Crystal record: KCaNb2O6 (Cmmm)

The starting structure is a calculated one, made by putting other elements into a structure from the Materials Project or the Crystallography Open Database and relaxing it with the learned potential PET-OMat.

How was it computed?
The geometry is from r2SCAN (VASP, 520 eV cutoff) under symmetry constraints. Values from the machine-learned potential SevenNet-0 follow a separate relaxation.

Computing times, on virtual CPUs of a shared Intel Xeon server
Method | k-points | One run
r2SCAN (VASP) | 6×6×8 | not given
r2SCAN (GPAW) | 6×6×8 | 5 min on 8 CPUs
SCAN (VASP) | 6×6×8 | not given
SevenNet-0 | n/a | under 1 s on 1 CPU
PBEsol+DMFT (w2dynamics) | 10×6×6 | not given
One run is the wall time to compute the 10-atom cell from scratch, at fixed geometry with those k-points, plus any analysis of its bands, orbitals and charges, which differs between methods. DMFT's k-points and times are for primitive cells, which can have fewer atoms, and one run covers its bands and all the iterations of its loop.

A machine-learned potential finds that this structure, once disturbed, distorts and gains at least 6 meV per atom. The density of states is a broadened average over interpolated bands, and can be 20% or more from the value at the Fermi level itself. The k-mesh alone can make changes of about 3% in the density of states, so its trend here is hardly resolved.

Where are the atoms?
The crystal is orthorhombic (Cmmm). Its primitive cell in fractional coordinates:
a, b, c = 5.629, 5.629, 3.998 Å; α, β, γ = 90°, 90°, 90.65°
O 0 0.5 0
O 0.5 0 0
O 0.2878 0.2878 0.5
O 0.7122 0.7122 0.5
O 0.7693 0.2307 0.5
O 0.2307 0.7693 0.5
K 0 0 0
Ca 0.5 0.5 0
Nb 0 0.5 0.5
Nb 0.5 0 0.5

What is known of its stability?
At 0 K, SevenNet-0 finds it unstable, with imaginary vibration at the zone centre (down to 84i cm⁻¹).

What does the calculation predict?
Formation energy (eV/atom): r2SCAN gives −2.984, SevenNet-0 gives −2.621
Volume per atom (Å³): r2SCAN gives 12.67, SevenNet-0 gives 13.15
Bulk modulus (GPa): SevenNet-0 gives 153
Density of states at E_F (states/eV per atom): r2SCAN gives 0.18

It has no band gap in r2SCAN, and the states at the Fermi level are mainly Nb d. Dynamical mean-field theory (PBEsol+DMFT in w2dynamics; U = 3.1 eV and J = 0.48 eV on Nb d; a static U of 8 eV on O p) describes the paramagnet at 600 K. Such results depend on U and J, and some true Mott insulators stay metals. The paramagnet is a Fermi liquid. It has a mass enhancement of 1.1 and no large unscreened d moment.